Relaxed structures: Zr3Si3N8

In Zr3Si3N8, every Zr atom was replaced by Ge or Hf. Each began in the structure of Zr3Si3N8, and the atoms and the lattice relaxed within its symmetry.

Hf3Si3N8 (C2), unstable to distortion according to a learned potential, relaxed in PBE (VASP):
{"group": "C2", "cell": {"a": 9.351, "b": 7.376, "c": 6.639, "beta": 133.58}, "sites": [["Hf", "2b", 0, 0.9478, 0.5], ["Hf", "4c", 0.0641, 0.4975, 0.3154], ["N", "4c", 0.0317, 0.7599, 0.7452], ["N", "4c", 0.0333, 0.2186, 0.8081], ["N", "4c", 0.2103, 0.548, 0.1996], ["N", "4c", 0.2372, 0.9566, 0.2386], ["Si", "2a", 0, 0.0852, 0], ["Si", "4c", 0.235, 0.7529, 0.0942]]}

Ge3Si3N8 (C2), held on the lattice of Zr3Si3N8, relaxed in PBE (VASP):
{"group": "C2", "cell": {"a": 9.382, "b": 7.401, "c": 6.709, "beta": 133.36}, "sites": [["Ge", "2b", 0, 0.8844, 0.5], ["Ge", "4c", 0.1146, 0.4986, 0.3671], ["N", "4c", 0.0392, 0.2733, 0.8273], ["N", "4c", 0.0411, 0.7181, 0.76], ["N", "4c", 0.2104, 0.9597, 0.234], ["N", "4c", 0.2222, 0.0483, 0.6983], ["Si", "2a", 0, 0.1178, 0], ["Si", "4c", 0.2468, 0.7509, 0.1215]]}
